Ti4SnSb (P-3m1)

This crystal was modelled from Ti2Sn (P63/mmc) by making a 2 + 2 superlattice of Sn and Sb (0001) planes.

The geometry is from r2SCAN (VASP, 450 eV cutoff) under symmetry constraints. Single-point runs followed with r2SCAN-L (VASP). Values from PBEsol (GPAW) and the machine-learned potential SevenNet-0 follow a separate relaxation.

Computing times, on virtual CPUs of a shared AMD EPYC server
Method | k-points | One run
r2SCAN (VASP) | 8×8×3 | not given
PBEsol (GPAW) | 8×8×3 | 2.8 min on 4 CPUs
r2SCAN-L (VASP) | 8×8×3 | not given
SevenNet-0 | n/a | under 1 s on 1 CPU
One run is the wall time to compute the 12-atom cell from scratch, at fixed geometry with those k-points, plus any analysis of its bands, orbitals and charges, which differs between methods.

r2SCAN-L is an orbital-free form of r2SCAN, which takes the density's Laplacian in place of the kinetic energy density. The density of states is a broadened average over interpolated bands, and can be 20% or more from the value at the Fermi level itself.

data_Ti4SnSb
_symmetry_space_group_name_H-M 'P-3m1'
_symmetry_Int_Tables_number 164
_cell_length_a 4.743
_cell_length_b 4.743
_cell_length_c 11.184
_cell_angle_alpha 90
_cell_angle_beta 90
_cell_angle_gamma 120
loop_
_atom_site_label
_atom_site_fract_x
_atom_site_fract_y
_atom_site_fract_z
Ti1 0 0 0
Ti2 0 0 0.5
Ti3 0 0 0.2505
Ti4 0.6667 0.3333 0.1277
Ti5 0.3333 0.6667 0.3771
Sb1 0.6667 0.3333 0.3745
Sn1 0.3333 0.6667 0.1239

Formation energy (eV/atom): r2SCAN gives −0.395, PBEsol gives −0.420, SevenNet-0 gives −0.449
Volume per atom (Å³): r2SCAN gives 18.16, PBEsol gives 17.59, SevenNet-0 gives 18.49
Bulk modulus (GPa): SevenNet-0 gives 110
Density of states within 0.4 eV of E_F (states/eV per atom): r2SCAN gives 0.97, PBEsol gives 1.04, r2SCAN-L gives 1.05

It has no band gap in r2SCAN, and the states at the Fermi level are mainly Ti d.

At 0 K, SevenNet-0 finds no imaginary vibration in a supercell of 48 atoms.